Relaxed structures: CdCr2Se4

The amount of Ti in CdCr2Se4 was varied, by putting it in place of one Cr atom in cells of 28 and 14 atoms. In each cell the atoms and the lattice relaxed.

Ti substituting for Cr in CdCr2Se4 (Fd-3m), 12.5% Ti, spin-polarized, relaxed in r2SCAN (VASP):
{"group": "P2/m", "cell": {"a": 7.661, "b": 7.685, "c": 10.825, "beta": 90.32}, "sites": [["Cd", "2m", 0.2539, 0, 0.8735], ["Cd", "2n", 0.2523, 0.5, 0.6223], ["Cr", "1c", 0, 0, 0.5], ["Cr", "1e", 0.5, 0.5, 0], ["Cr", "1g", 0.5, 0, 0.5], ["Cr", "4o", 0.2496, 0.2497, 0.2508], ["Se", "2m", 0.0289, 0, 0.2646], ["Se", "2m", 0.4685, 0, 0.2657], ["Se", "2n", 0.0282, 0.5, 0.2404], ["Se", "2n", 0.4693, 0.5, 0.2358], ["Se", "4o", 0.2502, 0.2192, 0.4854], ["Se", "4o", 0.2541, 0.2755, 0.0146], ["Ti", "1b", 0, 0.5, 0]]}

Ti substituting for Cr in CdCr2Se4 (Fd-3m), 12.5% Ti, spin-polarized, relaxed in PBEsol (VASP):
{"group": "P2/m", "cell": {"a": 7.576, "b": 7.601, "c": 10.689, "beta": 90.52}, "sites": [["Cd", "2m", 0.2553, 0, 0.8724], ["Cd", "2n", 0.2541, 0.5, 0.6216], ["Cr", "1c", 0, 0, 0.5], ["Cr", "1e", 0.5, 0.5, 0], ["Cr", "1g", 0.5, 0, 0.5], ["Cr", "4o", 0.2483, 0.25, 0.2503], ["Se", "2m", 0.0299, 0, 0.2652], ["Se", "2m", 0.4654, 0, 0.2661], ["Se", "2n", 0.0281, 0.5, 0.2403], ["Se", "2n", 0.4664, 0.5, 0.2352], ["Se", "4o", 0.2501, 0.2174, 0.4846], ["Se", "4o", 0.254, 0.2771, 0.0145], ["Ti", "1b", 0, 0.5, 0]]}

Ti substituting for Cr in CdCr2Se4 (Fd-3m), 25% Ti, spin-polarized, relaxed in r2SCAN (VASP):
{"group": "R-3m", "cell": {"a": 7.715, "c": 18.695}, "sites": [["Cd", "6c", 0, 0, 0.376], ["Cr", "9d", 0, 0.5, 0.5], ["Se", "6c", 0, 0, 0.2353], ["Se", "18h", 0.0349, 0.5175, 0.7562], ["Ti", "3a", 0, 0, 0]]}

Ti substituting for Cr in CdCr2Se4 (Fd-3m), 25% Ti, spin-polarized, relaxed in PBEsol (VASP):
{"group": "R-3m", "cell": {"a": 7.639, "c": 18.409}, "sites": [["Cd", "6c", 0, 0, 0.376], ["Cr", "9d", 0, 0.5, 0.5], ["Se", "6c", 0, 0, 0.2345], ["Se", "18h", 0.0364, 0.5182, 0.7566], ["Ti", "3a", 0, 0, 0]]}
